Relaxed structures: Sr2ScNbO6

A uniaxial stress strained Sr2ScNbO6 along [100]. Positive strain is tensile. The atoms and the rest of the lattice relaxed, so that the only stress is the imposed one.

Sr2ScNbO6 (I4/m), relaxed in LAK (VASP):
{"group": "I4/m", "cell": {"a": 5.714, "c": 8.229}, "sites": [["Nb", "2b", 0, 0, 0.5], ["O", "4e", 0, 0, 0.2564], ["O", "8h", 0.1956, 0.7098, 0.5], ["Sc", "2a", 0, 0, 0], ["Sr", "4d", 0, 0.5, 0.25]]}

Sr2ScNbO6 (I4/m), relaxed in WC (SIESTA):
{"group": "I4/m", "cell": {"a": 5.648, "c": 8.144}, "sites": [["Nb", "2b", 0, 0, 0.5], ["O", "4e", 0, 0, 0.2554], ["O", "8h", 0.1948, 0.7068, 0.5], ["Sc", "2a", 0, 0, 0], ["Sr", "4d", 0, 0.5, 0.25]]}

Sr2ScNbO6 (I4/m), -1.5% uniaxial strain along [100], relaxed in r2SCAN (VASP):
{"group": "C2/m", "cell": {"a": 7.976, "b": 8.201, "c": 5.589, "beta": 134.43}, "sites": [["Nb", "2b", 0, 0.5, 0], ["O", "4g", 0, 0.2566, 0], ["O", "4i", 0.1938, 0.5, 0.8999], ["O", "4i", 0.2086, 0, 0.5147], ["Sc", "2a", 0, 0, 0], ["Sr", "4h", 0, 0.25, 0.5]]}

Sr2ScNbO6 (I4/m), -1.5% uniaxial strain along [100], relaxed in PBEsol (VASP):
{"group": "C2/m", "cell": {"a": 7.928, "b": 8.164, "c": 5.555, "beta": 134.42}, "sites": [["Nb", "2b", 0, 0.5, 0], ["O", "4g", 0, 0.2561, 0], ["O", "4i", 0.1915, 0.5, 0.8944], ["O", "4i", 0.2056, 0, 0.5141], ["Sc", "2a", 0, 0, 0], ["Sr", "4h", 0, 0.25, 0.5]]}

Sr2ScNbO6 (I4/m), -1.5% uniaxial strain along [100], relaxed in LAK (VASP):
{"group": "C2/m", "cell": {"a": 8.031, "b": 8.259, "c": 5.628, "beta": 134.42}, "sites": [["Nb", "2b", 0, 0.5, 0], ["O", "4g", 0, 0.2565, 0], ["O", "4i", 0.1938, 0.5, 0.9004], ["O", "4i", 0.209, 0, 0.515], ["Sc", "2a", 0, 0, 0], ["Sr", "4h", 0, 0.25, 0.5]]}

Sr2ScNbO6 (I4/m), -1.5% uniaxial strain along [100], relaxed in WC (SIESTA):
{"group": "C2/m", "cell": {"a": 7.94, "b": 8.172, "c": 5.563, "beta": 134.43}, "sites": [["Nb", "2b", 0, 0.5, 0], ["O", "4g", 0, 0.2555, 0], ["O", "4i", 0.193, 0.5, 0.8963], ["O", "4i", 0.2058, 0, 0.5128], ["Sc", "2a", 0, 0, 0], ["Sr", "4h", 0, 0.25, 0.5]]}

Sr2ScNbO6 (I4/m), +1.5% uniaxial strain along [100], relaxed in r2SCAN (VASP):
{"group": "C2/m", "cell": {"a": 8.067, "b": 8.145, "c": 5.653, "beta": 134.45}, "sites": [["Nb", "2b", 0, 0.5, 0], ["O", "4g", 0, 0.2562, 0], ["O", "4i", 0.197, 0.5, 0.9075], ["O", "4i", 0.2128, 0, 0.5155], ["Sc", "2a", 0, 0, 0], ["Sr", "4h", 0, 0.2501, 0.5]]}

Sr2ScNbO6 (I4/m), +1.5% uniaxial strain along [100], relaxed in PBEsol (VASP):
{"group": "C2/m", "cell": {"a": 8.016, "b": 8.111, "c": 5.617, "beta": 134.44}, "sites": [["Nb", "2b", 0, 0.5, 0], ["O", "4g", 0, 0.2558, 0], ["O", "4i", 0.1946, 0.5, 0.9017], ["O", "4i", 0.2096, 0, 0.5149], ["Sc", "2a", 0, 0, 0], ["Sr", "4h", 0, 0.2501, 0.5]]}

Sr2ScNbO6 (I4/m), +1.5% uniaxial strain along [100], relaxed in LAK (VASP):
{"group": "C2/m", "cell": {"a": 8.124, "b": 8.201, "c": 5.693, "beta": 134.45}, "sites": [["Nb", "2b", 0, 0.5, 0], ["O", "4g", 0, 0.2562, 0], ["O", "4i", 0.197, 0.5, 0.9077], ["O", "4i", 0.2128, 0, 0.5156], ["Sc", "2a", 0, 0, 0], ["Sr", "4h", 0, 0.25, 0.5]]}

Sr2ScNbO6 (I4/m), +1.5% uniaxial strain along [100], relaxed in WC (SIESTA):
{"group": "C2/m", "cell": {"a": 8.03, "b": 8.119, "c": 5.627, "beta": 134.45}, "sites": [["Nb", "2b", 0, 0.5, 0], ["O", "4g", 0, 0.2552, 0], ["O", "4i", 0.1964, 0.5, 0.9042], ["O", "4i", 0.2101, 0, 0.5135], ["Sc", "2a", 0, 0, 0], ["Sr", "4h", 0, 0.2501, 0.5]]}

Sr2ScNbO6 (I4/m), +3% uniaxial strain along [100], relaxed in r2SCAN (VASP):
{"group": "C2/m", "cell": {"a": 8.111, "b": 8.119, "c": 5.633, "beta": 133.91}, "sites": [["Nb", "2b", 0, 0.5, 0], ["O", "4g", 0, 0.256, 0], ["O", "4i", 0.1982, 0.5, 0.9097], ["O", "4i", 0.2159, 0, 0.5169], ["Sc", "2a", 0, 0, 0], ["Sr", "4h", 0, 0.2503, 0.5]]}

Sr2ScNbO6 (I4/m), +3% uniaxial strain along [100], relaxed in PBEsol (VASP):
{"group": "C2/m", "cell": {"a": 8.059, "b": 8.087, "c": 5.596, "beta": 133.88}, "sites": [["Nb", "2b", 0, 0.5, 0], ["O", "4g", 0, 0.2556, 0], ["O", "4i", 0.1957, 0.5, 0.9036], ["O", "4i", 0.2127, 0, 0.5164], ["Sc", "2a", 0, 0, 0], ["Sr", "4h", 0, 0.2502, 0.5]]}

Sr2ScNbO6 (I4/m), +3% uniaxial strain along [100], relaxed in LAK (VASP):
{"group": "C2/m", "cell": {"a": 8.168, "b": 8.174, "c": 5.673, "beta": 133.9}, "sites": [["Nb", "2b", 0, 0.5, 0], ["O", "4g", 0, 0.2561, 0], ["O", "4i", 0.1982, 0.5, 0.9097], ["O", "4i", 0.2158, 0, 0.5168], ["Sc", "2a", 0, 0, 0], ["Sr", "4h", 0, 0.2501, 0.5]]}

Sr2ScNbO6 (I4/m), +3% uniaxial strain along [100], relaxed in WC (SIESTA):
{"group": "C2/m", "cell": {"a": 8.075, "b": 8.094, "c": 5.607, "beta": 133.91}, "sites": [["Nb", "2b", 0, 0.5, 0], ["O", "4g", 0, 0.255, 0], ["O", "4i", 0.1977, 0.5, 0.9065], ["O", "4i", 0.2133, 0, 0.5149], ["Sc", "2a", 0, 0, 0], ["Sr", "4h", 0, 0.2502, 0.5]]}

Sr2ScNbO6 (I4/m), +3% uniaxial strain along [100], other dimensions held, relaxed in r2SCAN (VASP):
{"group": "C2/m", "cell": {"a": 8.145, "b": 8.172, "c": 5.674, "beta": 134.15}, "sites": [["Nb", "2b", 0, 0.5, 0], ["O", "4g", 0, 0.2564, 0], ["O", "4i", 0.1986, 0.5, 0.9114], ["O", "4i", 0.2162, 0, 0.5168], ["Sc", "2a", 0, 0, 0], ["Sr", "4h", 0, 0.2503, 0.5]]}

Sr2ScNbO6 (I4/m), +3% uniaxial strain along [100], other dimensions held, relaxed in PBEsol (VASP):
{"group": "C2/m", "cell": {"a": 8.096, "b": 8.137, "c": 5.639, "beta": 134.15}, "sites": [["Nb", "2b", 0, 0.5, 0], ["O", "4g", 0, 0.256, 0], ["O", "4i", 0.1962, 0.5, 0.9058], ["O", "4i", 0.2131, 0, 0.5162], ["Sc", "2a", 0, 0, 0], ["Sr", "4h", 0, 0.2502, 0.5]]}

Sr2ScNbO6 (I4/m), +3% uniaxial strain along [100], other dimensions held, relaxed in LAK (VASP):
{"group": "C2/m", "cell": {"a": 8.203, "b": 8.229, "c": 5.714, "beta": 134.15}, "sites": [["Nb", "2b", 0, 0.5, 0], ["O", "4g", 0, 0.2564, 0], ["O", "4i", 0.1987, 0.5, 0.9115], ["O", "4i", 0.2161, 0, 0.5167], ["Sc", "2a", 0, 0, 0], ["Sr", "4h", 0, 0.2502, 0.5]]}

Sr2ScNbO6 (I4/m), +3% uniaxial strain along [100], other dimensions held, relaxed in WC (SIESTA):
{"group": "C2/m", "cell": {"a": 8.108, "b": 8.144, "c": 5.648, "beta": 134.15}, "sites": [["Nb", "2b", 0, 0.5, 0], ["O", "4g", 0, 0.2553, 0], ["O", "4i", 0.1982, 0.5, 0.9084], ["O", "4i", 0.2137, 0, 0.5148], ["Sc", "2a", 0, 0, 0], ["Sr", "4h", 0, 0.2502, 0.5]]}
